Ti2CrB2 (P4/mbm)

This crystal was derived from Nb2CrB2 (P4/mbm) by replacing Nb by Ti.

We optimised the atoms and lattice with plane-wave PBE, keeping the symmetry. For comparison we relaxed it with the machine-learned potential PET-OMat-S.

Computing times, on virtual CPUs of a shared Intel Xeon (Granite Rapids) server
Method | k-points | One run
PBE | 5×5×9 | 21 s on 1 CPU
r2SCAN | 5×5×9 | 36 s on 1 CPU
PET-OMat-S | n/a | under 1 s on 1 CPU
One run is the wall time to compute the 10-atom cell from scratch, at fixed geometry with those k-points, plus any analysis of its bands, orbitals and charges, which differs between methods.

The density of states is a broadened average over interpolated bands, and can be 20% or more from the value at the Fermi level itself. The properties listed below are for a state with no moment on Cr.

Property | PBE | PET-OMat-S
Formation energy (eV/atom) | −0.664 | −0.660
Volume per atom (Å³) | 10.70 | 10.72
Bulk modulus (GPa) | n/a | 215
Density of states at E_F (states/eV per atom) | 0.57 | n/a
Highest phonon at Γ (cm⁻¹) | 717 | 717

It has no band gap in PBE, and the states at the Fermi level are mainly Cr d and Ti d.

At 0 K, PBE finds no imaginary vibration at the zone centre.

The crystal is tetragonal (P4/mbm). Its primitive cell in extended XYZ format, in Å:
10
Lattice="5.84 0 0 0 5.84 0 0 0 3.1388" pbc="T T T"
B 3.555 0.635 0
B 2.285 5.205 0
B 5.205 3.555 0
B 0.635 2.285 0
Cr 2.92 2.92 0
Cr 0 0 0
Ti 1.069 3.989 1.569
Ti 4.771 1.851 1.569
Ti 1.851 1.069 1.569
Ti 3.989 4.771 1.569